Crystal record: Pd6Pt2GeSi7 (Pm)

This crystal was modelled from Pt8GeSi7 (Pm; itself made from PtSi by substitution) by replacing 75% of the Pt by Pd in an ordered pattern.

Method
PBEsol: plane-wave DFT (VASP), gave the structure
PET-MAD-S 1.6: machine-learned potential, relaxed for itself

Computing times, on virtual CPUs of a shared server
Method | k-points | One run
PBEsol (VASP) | 6×4×5 | 2.8 min on 6 CPUs
PET-MAD-S 1.6 | n/a | under 1 s on 1 CPU
One run is the wall time to compute the 16-atom cell from scratch, at fixed geometry with those k-points, plus any analysis of its bands, orbitals and charges, which differs between methods.

The density of states is a broadened average over interpolated bands, and can be 20% or more from the value at the Fermi level itself.

Structure
data_Pd6Pt2GeSi7
_symmetry_space_group_name_H-M 'Pm'
_symmetry_Int_Tables_number 6
_cell_length_a 5.584
_cell_length_b 6.998
_cell_length_c 6.055
_cell_angle_alpha 90
_cell_angle_beta 90.02
_cell_angle_gamma 90
loop_
_atom_site_label
_atom_site_fract_x
_atom_site_fract_y
_atom_site_fract_z
Si1 0.68 0.2535 0.0774
Si2 0.322 0 0.9257
Si3 0.1794 0.2472 0.4208
Si4 0.8219 0 0.5737
Si5 0.3214 0.5 0.9209
Ge1 0.8202 0.5 0.5831
Pd1 0.5001 0.2456 0.694
Pt1 0.4969 0 0.3067
Pd2 0.0065 0.2406 0.8111
Pd3 0.9945 0 0.1892
Pd4 0.4913 0.5 0.309
Pt2 0.9996 0.5 0.1852

Properties
Property | Method and value
Formation energy (eV/atom) | PBEsol gives −0.639, PET-MAD-S 1.6 gives −0.550
Volume per atom (Å³) | PBEsol gives 14.79, PET-MAD-S 1.6 gives 14.99
Bulk modulus (GPa) | PET-MAD-S 1.6 gives 153
Density of states within 0.4 eV of E_F (states/eV per atom) | PBEsol gives 0.29

It has no band gap in PBEsol.

Stability
At 0 K, PET-MAD-S 1.6 finds no imaginary vibration at the zone centre. Its PBEsol energy of mixing from Pt8GeSi7 and Pd8GeSi7 in the Pm structure is −9 meV/atom.